Ti4PbC2Se (P-6m2)

This crystal was modelled from Ti4SnC2Se (P-6m2) by replacing Sn by Pb.

How was it computed?
Structure relaxed by r2SCAN in the program VASP. Relaxed separately: PBEsol (GPAW) and the machine-learned potential PET-MAD-S 1.6.

Computing times, on virtual CPUs of a shared Intel Xeon server
Method | k-points | One run
r2SCAN (VASP) | 13×13×3 | not given
r2SCAN (GPAW) | 13×13×3 | 2.3 min on 8 CPUs
PBEsol (GPAW) | 13×13×3 | 1.7 min on 2 CPUs
v2-sregTM (VASP) | 13×13×3 | not given
r2SCAN+rVV10 (VASP) | 13×13×3 | not given
PET-MAD-S 1.6 | n/a | under 1 s on 1 CPU
One run is the wall time to compute the 8-atom cell from scratch, at fixed geometry with those k-points, plus any analysis of its bands, orbitals and charges, which differs between methods.

The formation energy's elemental references include diamond-cubic C. The density of states is a broadened average over interpolated bands, and can be 20% or more from the value at the Fermi level itself.

Where are the atoms?
data_Ti4PbC2Se
_symmetry_space_group_name_H-M 'P-6m2'
_symmetry_Int_Tables_number 187
_cell_length_a 3.243
_cell_length_b 3.243
_cell_length_c 12.784
_cell_angle_alpha 90
_cell_angle_beta 90
_cell_angle_gamma 120
loop_
_atom_site_label
_atom_site_fract_x
_atom_site_fract_y
_atom_site_fract_z
C1 0.3333 0.6667 0.2701
Ti1 0.6667 0.3333 0.3573
Ti2 0 0 0.1877
Se1 0 0 0.5
Pb1 0.6667 0.3333 0

What does the calculation predict?
Formation energy (eV/atom): r2SCAN gives −0.984, PBEsol gives −0.925, PET-MAD-S 1.6 gives −0.969
Volume per atom (Å³): r2SCAN gives 14.55, PBEsol gives 14.13, PET-MAD-S 1.6 gives 14.57
Bulk modulus (GPa): PET-MAD-S 1.6 gives 125
Density of states at E_F (states/eV per atom): r2SCAN gives 0.45, PBEsol gives 0.45

It has no band gap in r2SCAN, and the states at the Fermi level are mainly Ti d.

What is known of its stability?
At 0 K, PET-MAD-S 1.6 finds no imaginary vibration in a supercell of 32 atoms.